Relaxed structures: PbO

In PbO, one Pb atom in 16 was replaced by Y or Lu. All runs used one cell of 32 atoms, in which the atoms and the lattice relaxed.

Y substituting for Pb in PbO (P4/nmm), 1 in 16, spin-polarized, relaxed in r2SCAN+rVV10:
{"group": "I4mm", "cell": {"a": 11.288, "c": 9.952}, "sites": [["O", "8c", 0.125, 0.125, 0.3668], ["O", "8c", 0.1259, 0.1259, 0.8796], ["O", "16e", 0.1248, 0.3747, 0.374], ["Pb", "2a", 0, 0, 0.2482], ["Pb", "4b", 0, 0.5, 0.2557], ["Pb", "8c", 0.2488, 0.2488, 0.7549], ["Pb", "8d", 0, 0.2438, 0.4914], ["Pb", "8d", 0, 0.2569, 0.9962], ["Y", "2a", 0, 0, 0.7933]]}

Y substituting for Pb in PbO (P4/nmm), 1 in 16, spin-polarized, relaxed in rVV10:
{"group": "I4mm", "cell": {"a": 11.578, "c": 9.882}, "sites": [["O", "8c", 0.1249, 0.1249, 0.8787], ["O", "8c", 0.125, 0.125, 0.367], ["O", "16e", 0.1248, 0.3747, 0.3741], ["Pb", "2a", 0, 0, 0.2462], ["Pb", "4b", 0, 0.5, 0.2535], ["Pb", "8c", 0.2487, 0.2487, 0.7528], ["Pb", "8d", 0, 0.2446, 0.493], ["Pb", "8d", 0, 0.2568, 0.9982], ["Y", "2a", 0, 0, 0.7953]]}

Lu substituting for Pb in PbO (P4/nmm), 1 in 16, spin-polarized, relaxed in r2SCAN+rVV10:
{"group": "I4mm", "cell": {"a": 11.272, "c": 9.938}, "sites": [["Lu", "2a", 0, 0, 0.7953], ["O", "8c", 0.1244, 0.1244, 0.8776], ["O", "8c", 0.125, 0.125, 0.3673], ["O", "16e", 0.1252, 0.3746, 0.3743], ["Pb", "2a", 0, 0, 0.2484], ["Pb", "4b", 0, 0.5, 0.256], ["Pb", "8c", 0.2486, 0.2486, 0.7546], ["Pb", "8d", 0, 0.2435, 0.4922], ["Pb", "8d", 0, 0.2559, 0.9958]]}

Lu substituting for Pb in PbO (P4/nmm), 1 in 16, spin-polarized, relaxed in rVV10:
{"group": "I4mm", "cell": {"a": 11.561, "c": 9.876}, "sites": [["Lu", "2a", 0, 0, 0.7967], ["O", "8c", 0.1236, 0.1236, 0.8773], ["O", "8c", 0.125, 0.125, 0.367], ["O", "16e", 0.1251, 0.3746, 0.3745], ["Pb", "2a", 0, 0, 0.2459], ["Pb", "4b", 0, 0.5, 0.2539], ["Pb", "8c", 0.2484, 0.2484, 0.7526], ["Pb", "8d", 0, 0.2442, 0.4936], ["Pb", "8d", 0, 0.256, 0.9979]]}
